Relaxed structures: Ba7Ca

One point defect at a time was put into Ba7Ca: Ba-on-Ca antisite; Ba vacancy (next to 10 Ba and 2 Ca). The perfect cell has 32 atoms. Its lattice was held, and the atoms relaxed.

Ba7Ca (Fm-3m), relaxed in rev-vdW-DF2 (CP2K):
{"group": "Fm-3m", "cell": {"a": 12.432}, "sites": [["Ba", "4a", 0, 0, 0], ["Ba", "24d", 0, 0.25, 0.25], ["Ca", "4b", 0, 0, 0.5]]}

A neutral Ba-on-Ca antisite in Ba7Ca (Fm-3m), 32-atom cell, relaxed in r2SCAN (our DFT code):
{"group": "Pm-3m", "cell": {"a": 12.669}, "sites": [["Ba", "1a", 0, 0, 0], ["Ba", "1b", 0.5, 0.5, 0.5], ["Ba", "3c", 0, 0.5, 0.5], ["Ba", "12i", 0, 0.2483, 0.2483], ["Ba", "12j", 0.2439, 0.2439, 0.5], ["Ca", "3d", 0, 0, 0.5]]}

A neutral Ba-on-Ca antisite in Ba7Ca (Fm-3m), 32-atom cell, relaxed in PBEsol (our DFT code):
{"group": "Pm-3m", "cell": {"a": 12.144}, "sites": [["Ba", "1a", 0, 0, 0], ["Ba", "1b", 0.5, 0.5, 0.5], ["Ba", "3c", 0, 0.5, 0.5], ["Ba", "12i", 0, 0.249, 0.249], ["Ba", "12j", 0.2462, 0.2462, 0.5], ["Ca", "3d", 0, 0, 0.5]]}

A neutral Ba-on-Ca antisite in Ba7Ca (Fm-3m), 32-atom cell, relaxed in rev-vdW-DF2 (CP2K):
{"group": "Pm-3m", "cell": {"a": 12.432}, "sites": [["Ba", "1a", 0, 0, 0], ["Ba", "1b", 0.5, 0.5, 0.5], ["Ba", "3c", 0, 0.5, 0.5], ["Ba", "12i", 0, 0.2489, 0.2489], ["Ba", "12j", 0.2457, 0.2457, 0.5], ["Ca", "3d", 0, 0, 0.5]]}

A neutral Ba vacancy (next to 10 Ba and 2 Ca) in Ba7Ca (Fm-3m), 32-atom cell, relaxed in r2SCAN (our DFT code):
{"group": "Cmmm", "cell": {"a": 17.917, "b": 17.917, "c": 12.669}, "sites": [["Ba", "2a", 0, 0, 0], ["Ba", "2c", 0, 0.5, 0.5], ["Ba", "2d", 0, 0, 0.5], ["Ba", "4e", 0.25, 0.25, 0], ["Ba", "4f", 0.25, 0.25, 0.5], ["Ba", "4h", 0.2455, 0.5, 0.5], ["Ba", "4i", 0, 0.2492, 0], ["Ba", "16r", 0.1231, 0.3784, 0.24], ["Ba", "16r", 0.1258, 0.1269, 0.2504], ["Ca", "4g", 0.2428, 0, 0], ["Ca", "4j", 0, 0.2549, 0.5]]}

A neutral Ba vacancy (next to 10 Ba and 2 Ca) in Ba7Ca (Fm-3m), 32-atom cell, relaxed in PBEsol (our DFT code):
{"group": "Cmmm", "cell": {"a": 17.175, "b": 17.175, "c": 12.144}, "sites": [["Ba", "2a", 0, 0, 0], ["Ba", "2c", 0, 0.5, 0.5], ["Ba", "2d", 0, 0, 0.5], ["Ba", "4e", 0.25, 0.25, 0], ["Ba", "4f", 0.25, 0.25, 0.5], ["Ba", "4h", 0.247, 0.5, 0.5], ["Ba", "4i", 0, 0.2486, 0], ["Ba", "16r", 0.1234, 0.3777, 0.2417], ["Ba", "16r", 0.1257, 0.1262, 0.2494], ["Ca", "4g", 0.2433, 0, 0], ["Ca", "4j", 0, 0.2536, 0.5]]}

A neutral Ba vacancy (next to 10 Ba and 2 Ca) in Ba7Ca (Fm-3m), 32-atom cell, relaxed in rev-vdW-DF2 (CP2K):
{"group": "Cmmm", "cell": {"a": 17.581, "b": 17.581, "c": 12.432}, "sites": [["Ba", "2a", 0, 0, 0], ["Ba", "2c", 0, 0.5, 0.5], ["Ba", "2d", 0, 0, 0.5], ["Ba", "4e", 0.25, 0.25, 0], ["Ba", "4f", 0.25, 0.25, 0.5], ["Ba", "4h", 0.2471, 0.5, 0.5], ["Ba", "4i", 0, 0.248, 0], ["Ba", "16r", 0.1235, 0.3775, 0.2414], ["Ba", "16r", 0.1255, 0.1261, 0.2503], ["Ca", "4g", 0.2432, 0, 0], ["Ca", "4j", 0, 0.2536, 0.5]]}
